Computed properties of Cs2Na2HgSb2 (R-3m)

Cs2Na2HgSb2 was built from Cs2K2HgSb2 (R-3m) by replacing K by Na.

We optimised the atoms and lattice with plane-wave PBEsol in VASP, keeping the symmetry. For comparison we relaxed it with the hybrid HSE06 (VASP), the machine-learned potential PET-MAD-S 1.6 and r2SCAN (VASP).

Computing times, on virtual CPUs of a shared Intel Xeon server
Method | k-points | One run
PBEsol (VASP) | 5×5×5 | 86 s on 1 CPU
r2SCAN (VASP) | 5×5×5 | 3.5 min on 1 CPU
DD-RSH-CAM (VASP) | 3×3×3 | 3 min on 6 CPUs
HSE06 (VASP) | 3×3×3 | 2.3 min on 12 CPUs
PET-MAD-S 1.6 | n/a | under 1 s on 1 CPU
One run is the wall time to compute the 7-atom cell from scratch, at fixed geometry with those k-points, plus any analysis of its bands, orbitals and charges, which differs between methods. One run of DD-RSH-CAM (VASP) leaves out the run for its permittivity. Semilocal runs correct the energies, forces and stresses of HSE06 (VASP) for a coarse k-mesh, and a single run's time leaves them out.

A machine-learned potential finds that this structure, once disturbed, distorts and gains at least 88 meV per atom. Spin-orbit coupling is left out of the properties listed below, though the crystal holds Hg and Sb. The HSE06 k-mesh is coarse, which can put its gap about 0.05 eV off.

data_Cs2Na2HgSb2
_symmetry_space_group_name_H-M 'R-3m'
_symmetry_Int_Tables_number 166
_cell_length_a 5.692
_cell_length_b 5.692
_cell_length_c 32.541
_cell_angle_alpha 90
_cell_angle_beta 90
_cell_angle_gamma 120
loop_
_atom_site_label
_atom_site_fract_x
_atom_site_fract_y
_atom_site_fract_z
Na1 0 0 0.3882
Sb1 0 0 0.0812
Cs1 0 0 0.2029
Hg1 0 0 0

At 0 K, PBEsol finds almost no stiffness against one strain.

Property | PBEsol | HSE06 | PET-MAD-S 1.6 | r2SCAN
Band gap (eV) | 0.79 | 1.31 | n/a | 1.06
Formation energy (eV/atom) | −0.351 | −0.425 | −0.477 | −0.470
Volume per atom (Å³) | 43.48 | 45.72 | 45.27 | 45.11
Harmonic-mean electron mass (m_e) | 0.261 | 0.268 | n/a | 0.293
Harmonic-mean hole mass (m_e) | n/a | 1.31 | n/a | n/a
Highest TO phonon at Γ (cm⁻¹) | 195 | n/a | 195 | n/a

In PBEsol the gap is nearly direct; the valence edge is mainly Sb p. HLE16 in the program VASP disagrees on the harmonic-mean electron mass, giving 0.556 m_e. The hybrid DD-RSH-CAM in the program VASP disagrees on the band gap, giving 1.74 eV.